Relaxed structures: AuIn2

Shear strain was applied to AuIn2 between [001] and [110]. The strain is the decrease of the right angle between them, in hundredths of a radian. Only the atoms relaxed in the strained cells.

AuIn2 (Fm-3m), relaxed in OFR2 (VASP):
{"group": "Fm-3m", "cell": {"a": 6.534}, "sites": [["Au", "4a", 0, 0, 0], ["In", "8c", 0.25, 0.25, 0.25]]}

AuIn2 (Fm-3m), relaxed in HSE06 (our DFT code):
{"group": "Fm-3m", "cell": {"a": 6.584}, "sites": [["Au", "4a", 0, 0, 0], ["In", "8c", 0.25, 0.25, 0.25]]}

AuIn2 (Fm-3m), relaxed in HISS (our DFT code):
{"group": "Fm-3m", "cell": {"a": 6.544}, "sites": [["Au", "4a", 0, 0, 0], ["In", "8c", 0.25, 0.25, 0.25]]}

AuIn2 (Fm-3m), +1.8% shear strain between [001] and [110], relaxed in r2SCAN (our DFT code):
{"group": "C2/m", "cell": {"a": 7.985, "b": 4.649, "c": 4.65, "beta": 124.58}, "sites": [["Au", "2a", 0, 0, 0], ["In", "4i", 0.25, 0, 0.7462]]}

AuIn2 (Fm-3m), +1.8% shear strain between [001] and [110], relaxed in PBEsol (our DFT code):
{"group": "C2/m", "cell": {"a": 7.947, "b": 4.628, "c": 4.628, "beta": 124.58}, "sites": [["Au", "2a", 0, 0, 0], ["In", "4i", 0.25, 0, 0.7464]]}

AuIn2 (Fm-3m), +1.8% shear strain between [001] and [110], relaxed in OFR2 (VASP):
{"group": "C2/m", "cell": {"a": 7.934, "b": 4.62, "c": 4.62, "beta": 124.58}, "sites": [["Au", "2a", 0, 0, 0], ["In", "4i", 0.25, 0, 0.746]]}

AuIn2 (Fm-3m), +1.8% shear strain between [001] and [110], relaxed in r2SCAN+SOC (our DFT code):
{"group": "C2/m", "cell": {"a": 7.955, "b": 4.632, "c": 4.632, "beta": 124.58}, "sites": [["Au", "2a", 0, 0, 0], ["In", "4i", 0.25, 0, 0.7465]]}

AuIn2 (Fm-3m), +1.8% shear strain between [001] and [110], relaxed in HSE06 (our DFT code):
{"group": "C2/m", "cell": {"a": 7.995, "b": 4.655, "c": 4.656, "beta": 124.58}, "sites": [["Au", "2a", 0, 0, 0], ["In", "4i", 0.25, 0.5, 0.2531]]}

AuIn2 (Fm-3m), +1.8% shear strain between [001] and [110], relaxed in HISS (our DFT code):
{"group": "C2/m", "cell": {"a": 7.947, "b": 4.628, "c": 4.628, "beta": 124.58}, "sites": [["Au", "2a", 0, 0, 0], ["In", "4i", 0.2499, 0.5, 0.2528]]}

AuIn2 (Fm-3m), +3.6% shear strain between [001] and [110], relaxed in r2SCAN (our DFT code):
{"group": "C2/m", "cell": {"a": 7.916, "b": 4.649, "c": 4.65, "beta": 123.88}, "sites": [["Au", "2a", 0, 0, 0], ["In", "4i", 0.2499, 0, 0.7428]]}

AuIn2 (Fm-3m), +3.6% shear strain between [001] and [110], relaxed in PBEsol (our DFT code):
{"group": "C2/m", "cell": {"a": 7.879, "b": 4.628, "c": 4.628, "beta": 123.88}, "sites": [["Au", "2a", 0, 0, 0], ["In", "4i", 0.2499, 0, 0.7432]]}

AuIn2 (Fm-3m), +3.6% shear strain between [001] and [110], relaxed in OFR2 (VASP):
{"group": "C2/m", "cell": {"a": 7.867, "b": 4.62, "c": 4.621, "beta": 123.88}, "sites": [["Au", "2a", 0, 0, 0], ["In", "4i", 0.2498, 0, 0.7426]]}

AuIn2 (Fm-3m), +3.6% shear strain between [001] and [110], relaxed in r2SCAN+SOC (our DFT code):
{"group": "C2/m", "cell": {"a": 7.887, "b": 4.632, "c": 4.633, "beta": 123.88}, "sites": [["Au", "2a", 0, 0, 0], ["In", "4i", 0.25, 0, 0.7434]]}

AuIn2 (Fm-3m), +3.6% shear strain between [001] and [110], relaxed in HSE06 (our DFT code):
{"group": "C2/m", "cell": {"a": 7.927, "b": 4.655, "c": 4.656, "beta": 123.88}, "sites": [["Au", "2a", 0, 0, 0], ["In", "4i", 0.25, 0.5, 0.2567]]}

AuIn2 (Fm-3m), +3.6% shear strain between [001] and [110], relaxed in HISS (our DFT code):
{"group": "C2/m", "cell": {"a": 7.879, "b": 4.628, "c": 4.628, "beta": 123.88}, "sites": [["Au", "2a", 0, 0, 0], ["In", "4i", 0.25, 0, 0.743]]}

AuIn2 (Fm-3m), +5.4% shear strain between [001] and [110], relaxed in r2SCAN (our DFT code):
{"group": "C2/m", "cell": {"a": 7.848, "b": 4.649, "c": 4.651, "beta": 123.19}, "sites": [["Au", "2a", 0, 0, 0], ["In", "4i", 0.2499, 0, 0.7401]]}

AuIn2 (Fm-3m), +5.4% shear strain between [001] and [110], relaxed in PBEsol (our DFT code):
{"group": "C2/m", "cell": {"a": 7.811, "b": 4.628, "c": 4.629, "beta": 123.19}, "sites": [["Au", "2a", 0, 0, 0], ["In", "4i", 0.2499, 0, 0.7403]]}

AuIn2 (Fm-3m), +5.4% shear strain between [001] and [110], relaxed in OFR2 (VASP):
{"group": "C2/m", "cell": {"a": 7.799, "b": 4.62, "c": 4.622, "beta": 123.19}, "sites": [["Au", "2a", 0, 0, 0], ["In", "4i", 0.2499, 0, 0.7399]]}

AuIn2 (Fm-3m), +5.4% shear strain between [001] and [110], relaxed in r2SCAN+SOC (our DFT code):
{"group": "C2/m", "cell": {"a": 7.819, "b": 4.632, "c": 4.634, "beta": 123.19}, "sites": [["Au", "2a", 0, 0, 0], ["In", "4i", 0.2499, 0.5, 0.2594]]}

AuIn2 (Fm-3m), +5.4% shear strain between [001] and [110], relaxed in HSE06 (our DFT code):
{"group": "C2/m", "cell": {"a": 7.858, "b": 4.655, "c": 4.657, "beta": 123.19}, "sites": [["Au", "2a", 0, 0, 0], ["In", "4i", 0.2498, 0.5, 0.2597]]}

AuIn2 (Fm-3m), +5.4% shear strain between [001] and [110], relaxed in HISS (our DFT code):
{"group": "C2/m", "cell": {"a": 7.812, "b": 4.628, "c": 4.629, "beta": 123.19}, "sites": [["Au", "2a", 0, 0, 0], ["In", "4i", 0.2499, 0.5, 0.2603]]}
